Relaxed structures: LuZn2

Films of LuZn2 with (110) faces were cut to different thicknesses. Each has the bulk's composition, and bare surfaces. The in-plane lattice was held at the bulk's, and all atoms relaxed.

LuZn2 (Imma), relaxed in r2SCAN:
{"group": "Imma", "cell": {"a": 4.359, "b": 6.828, "c": 7.46}, "sites": [["Lu", "4e", 0, 0.25, 0.9719], ["Zn", "8h", 0, 0.0402, 0.3341]]}

LuZn2 (Imma), relaxed in PBEsol:
{"group": "Imma", "cell": {"a": 4.337, "b": 6.762, "c": 7.395}, "sites": [["Lu", "4e", 0, 0.25, 0.9691], ["Zn", "8h", 0, 0.0423, 0.3343]]}

The (110) surface of LuZn2 (Imma), 3.7 Å film, relaxed in r2SCAN:
6
Lattice="5.506 0 0 -0.4534 5.4873 0 0 0 16.3428" pbc="T T F"
Zn 1.951 1.72 6.672
Lu 0.367 4.233 7.355
Zn 3.651 0.052 7.799
Zn 0.117 1.548 8.544
Lu 2.948 2.855 8.988
Zn 1.364 5.368 9.67

The (110) surface of LuZn2 (Imma), 3.7 Å film, relaxed in PBEsol:
6
Lattice="5.4597 -0.0007 0 -0.4503 5.4411 0 0 0 16.3428" pbc="T T F"
Zn 1.986 1.756 6.639
Lu 0.357 4.207 7.354
Zn 3.601 0.046 7.806
Zn 0.135 1.54 8.537
Lu 2.929 2.821 8.989
Zn 1.3 5.272 9.704

The (110) surface of LuZn2 (Imma), 5.5 Å film, relaxed in r2SCAN:
9
Lattice="5.506 0 0 -0.4534 5.4873 0 0 0 18.1681" pbc="T T F"
Zn 2.015 1.58 6.699
Lu 0.336 4.364 7.496
Zn 3.608 0.008 7.842
Zn 0.093 1.605 8.279
Lu 2.954 2.834 9.084
Zn 1.511 5.369 9.889
Zn 0.084 3.254 10.327
Lu 4.695 0.351 10.672
Zn 1.782 1.795 11.469

The (110) surface of LuZn2 (Imma), 5.5 Å film, relaxed in PBEsol:
9
Lattice="5.4597 -0.0007 0 -0.4503 5.4411 0 0 0 18.1681" pbc="T T F"
Zn 2.013 1.587 6.7
Lu 0.339 4.308 7.486
Zn 3.129 5.437 7.844
Zn 0.096 1.572 8.298
Lu 2.935 2.816 9.084
Zn 1.478 5.325 9.87
Zn 0.071 3.227 10.325
Lu 4.635 0.352 10.682
Zn 1.785 1.797 11.468

The (110) surface of LuZn2 (Imma), 7.3 Å film, relaxed in r2SCAN:
12
Lattice="5.506 0 0 -0.4534 5.4873 0 0 0 19.9934" pbc="T T F"
Zn 2.031 1.588 6.757
Lu 0.334 4.326 7.426
Zn 3.147 5.465 7.87
Zn 0.044 1.554 8.275
Lu 2.856 2.833 9.212
Zn 1.46 5.472 9.819
Zn 0.117 3.216 10.174
Lu 4.681 0.368 10.782
Zn 1.987 1.647 11.718
Zn 3.936 3.223 12.124
Lu 1.243 4.362 12.568
Zn -0.001 1.612 13.236

The (110) surface of LuZn2 (Imma), 7.3 Å film, relaxed in PBEsol:
12
Lattice="5.4597 -0.0007 0 -0.4503 5.4411 0 0 0 19.9934" pbc="T T F"
Zn 2.033 1.593 6.759
Lu 0.336 4.27 7.439
Zn 3.124 5.403 7.878
Zn 0.059 1.521 8.299
Lu 2.848 2.805 9.201
Zn 1.436 5.423 9.815
Zn 0.127 3.191 10.179
Lu 4.624 0.367 10.793
Zn 1.954 1.653 11.694
Zn 3.898 3.211 12.116
Lu 1.226 4.344 12.555
Zn -0.021 1.58 13.234

The (110) surface of LuZn2 (Imma), 9.1 Å film, relaxed in r2SCAN:
15
Lattice="5.506 0 0 -0.4534 5.4873 0 0 0 21.8187" pbc="T T F"
Zn 2.037 1.58 6.732
Lu 0.397 4.336 7.368
Zn 3.175 5.476 7.87
Zn 0.057 1.547 8.295
Lu 2.844 2.82 9.187
Zn 1.465 5.467 9.814
Zn 0.104 3.293 10.126
Lu 4.678 0.47 10.909
Zn 1.908 1.632 11.693
Zn 3.963 3.167 12.004
Lu 1.211 4.323 12.632
Zn 0.172 1.441 13.524
Zn 3.831 4.872 13.949
Lu 2.924 2.009 14.45
Zn 0.042 3.417 15.086

The (110) surface of LuZn2 (Imma), 9.1 Å film, relaxed in PBEsol:
15
Lattice="5.4597 -0.0007 0 -0.4503 5.4411 0 0 0 21.8187" pbc="T T F"
Zn 2.049 1.568 6.744
Lu 0.403 4.271 7.392
Zn 3.164 5.407 7.889
Zn 0.082 1.51 8.322
Lu 2.841 2.787 9.192
Zn 1.449 5.418 9.815
Zn 0.118 3.256 10.139
Lu 4.628 0.454 10.909
Zn 1.881 1.632 11.68
Zn 3.926 3.136 12.004
Lu 1.19 4.307 12.627
Zn 0.144 1.452 13.497
Zn 3.774 4.845 13.93
Lu 2.869 1.999 14.427
Zn 0.041 3.417 15.075
